Relaxed structures: Ga3Al3N3As2P

Biaxial strain was applied to Ga3Al3N3As2P in the (0001) plane. Positive strain is tensile. The atoms and the rest of the lattice relaxed, so that the only stress is the imposed one.

Ga3Al3N3As2P (P31m), -1.2% biaxial strain in the (0001) plane, relaxed in PBEsol (Quantum ESPRESSO):
{"group": "P31m", "cell": {"a": 6.064, "c": 5.96}, "sites": [["Al", "3c", 0, 0.6756, 0.9466], ["As", "2b", "1/3", "2/3", 0.1354], ["Ga", "1a", 0, 0, 0.5295], ["Ga", "2b", "1/3", "2/3", 0.5425], ["N", "3c", 0, 0.6702, 0.6305], ["P", "1a", 0, 0, 0.1334]]}

Ga3Al3N3As2P (P31m), -1.2% biaxial strain in the (0001) plane, relaxed in r2SCAN (VASP):
{"group": "P31m", "cell": {"a": 6.097, "c": 5.926}, "sites": [["Al", "3c", 0, 0.675, 0.9491], ["As", "2b", "1/3", "2/3", 0.1329], ["Ga", "1a", 0, 0, 0.5282], ["Ga", "2b", "1/3", "2/3", 0.5403], ["N", "3c", 0, 0.6701, 0.6325], ["P", "1a", 0, 0, 0.1306]]}

Ga3Al3N3As2P (P31m), -2.4% biaxial strain in the (0001) plane, relaxed in PBEsol (Quantum ESPRESSO):
{"group": "P31m", "cell": {"a": 5.991, "c": 6.0}, "sites": [["Al", "3c", 0, 0.6756, 0.0552], ["As", "2b", "1/3", "2/3", 0.8625], ["Ga", "1a", 0, 0, 0.4712], ["Ga", "2b", "1/3", "2/3", 0.458], ["N", "3c", 0, 0.67, 0.3691], ["P", "1a", 0, 0, 0.865]]}

Ga3Al3N3As2P (P31m), -2.4% biaxial strain in the (0001) plane, relaxed in r2SCAN (VASP):
{"group": "P31m", "cell": {"a": 6.023, "c": 5.96}, "sites": [["Al", "3c", 0, 0.6751, 0.0524], ["As", "2b", "1/3", "2/3", 0.8651], ["Ga", "1a", 0, 0, 0.4724], ["Ga", "2b", "1/3", "2/3", 0.4603], ["N", "3c", 0, 0.6699, 0.3672], ["P", "1a", 0, 0, 0.8678]]}

Ga3Al3N3As2P (P31m), -3.6% biaxial strain in the (0001) plane, relaxed in PBEsol (Quantum ESPRESSO):
{"group": "P31m", "cell": {"a": 5.917, "c": 6.047}, "sites": [["Al", "3c", 0, 0.6756, 0.9428], ["As", "2b", "1/3", "2/3", 0.1398], ["Ga", "1a", 0, 0, 0.528], ["Ga", "2b", "1/3", "2/3", 0.5415], ["N", "3c", 0, 0.6699, 0.6314], ["P", "1a", 0, 0, 0.1366]]}

Ga3Al3N3As2P (P31m), -3.6% biaxial strain in the (0001) plane, relaxed in r2SCAN (VASP):
{"group": "P31m", "cell": {"a": 5.949, "c": 5.994}, "sites": [["Al", "3c", 0, 0.6751, 0.0539], ["As", "2b", "1/3", "2/3", 0.8632], ["Ga", "1a", 0, 0, 0.4731], ["Ga", "2b", "1/3", "2/3", 0.461], ["N", "3c", 0, 0.6698, 0.3668], ["P", "1a", 0, 0, 0.8663]]}

Ga3Al3N3As2P (P31m), -3.6% biaxial strain in the (0001) plane, other dimensions held, relaxed in PBEsol (Quantum ESPRESSO):
{"group": "P31m", "cell": {"a": 5.917, "c": 5.924}, "sites": [["Al", "3c", 0, 0.6756, 0.9445], ["As", "2b", "1/3", "2/3", 0.1391], ["Ga", "1a", 0, 0, 0.5286], ["Ga", "2b", "1/3", "2/3", 0.5423], ["N", "3c", 0, 0.67, 0.6294], ["P", "1a", 0, 0, 0.1366]]}

Ga3Al3N3As2P (P31m), -3.6% biaxial strain in the (0001) plane, other dimensions held, relaxed in r2SCAN (VASP):
{"group": "P31m", "cell": {"a": 5.949, "c": 5.893}, "sites": [["Al", "3c", 0, 0.6751, 0.0528], ["As", "2b", "1/3", "2/3", 0.8635], ["Ga", "1a", 0, 0, 0.4725], ["Ga", "2b", "1/3", "2/3", 0.4601], ["N", "3c", 0, 0.6698, 0.3685], ["P", "1a", 0, 0, 0.8661]]}
